Crystal record: TaW4MoC6 (P3m1)

This crystal was built from TaW4MoN6 (P3m1; itself made from WN by substitution) by replacing N by C.

How was it computed?
Structure relaxed by r2SCAN in the program VASP. Relaxed separately: PBEsol (Quantum ESPRESSO) and the machine-learned potential PET-MAD-S 1.6.

Computing times, on virtual CPUs of a shared Intel Xeon server
Method | k-points | One run
r2SCAN (VASP) | 13×13×2 | not given
PBEsol (Quantum ESPRESSO) | 13×13×2 | 4.6 min on 8 CPUs
r2SCAN-L (VASP) | 13×13×2 | not given
PET-MAD-S 1.6 | n/a | under 1 s on 1 CPU
One run is the wall time to compute the 12-atom cell from scratch, at fixed geometry with those k-points, plus any analysis of its bands, orbitals and charges, which differs between methods.

A machine-learned potential finds that this structure, once disturbed, distorts and gains at least 387 meV per atom. The formation energy's elemental references include diamond-cubic C. The density of states is a broadened average over interpolated bands, and can be 20% or more from the value at the Fermi level itself.

Where are the atoms?
The crystal is trigonal, P3m1 (No. 156), with a = 3.159 Å, c = 17.799 Å. Its sites are C 1b (1/3, 2/3, 0.0072), 1c (2/3, 1/3, 0.1730), 1b (1/3, 2/3, 0.3384), 1c (2/3, 1/3, 0.5035), 1b (1/3, 2/3, 0.6748), 1c (2/3, 1/3, 0.8408); Mo 1b (1/3, 2/3, 0.4504); Ta 1c (2/3, 1/3, 0.6199); W 1b (1/3, 2/3, 0.1186), 1c (2/3, 1/3, 0.2849), 1b (1/3, 2/3, 0.7863), 1c (2/3, 1/3, 0.9522).

What does the calculation predict?
Method | Formation energy (eV/atom) | Volume per atom (Å³) | Bulk modulus (GPa) | Density of states within 0.4 eV of E_F (states/eV per atom)
r2SCAN | 0.341 | 12.82 | n/a | 0.42
PBEsol | 0.425 | 12.56 | n/a | 0.43
PET-MAD-S 1.6 | 0.335 | 12.97 | 248 | n/a

It has no band gap in r2SCAN, and the states at the Fermi level are mainly W d and Mo d.

What is known of its stability?
At 0 K, PET-MAD-S 1.6 finds it unstable, with imaginary vibration in a supercell of 48 atoms (down to 29i cm⁻¹). In r2SCAN it is unstable against its elements.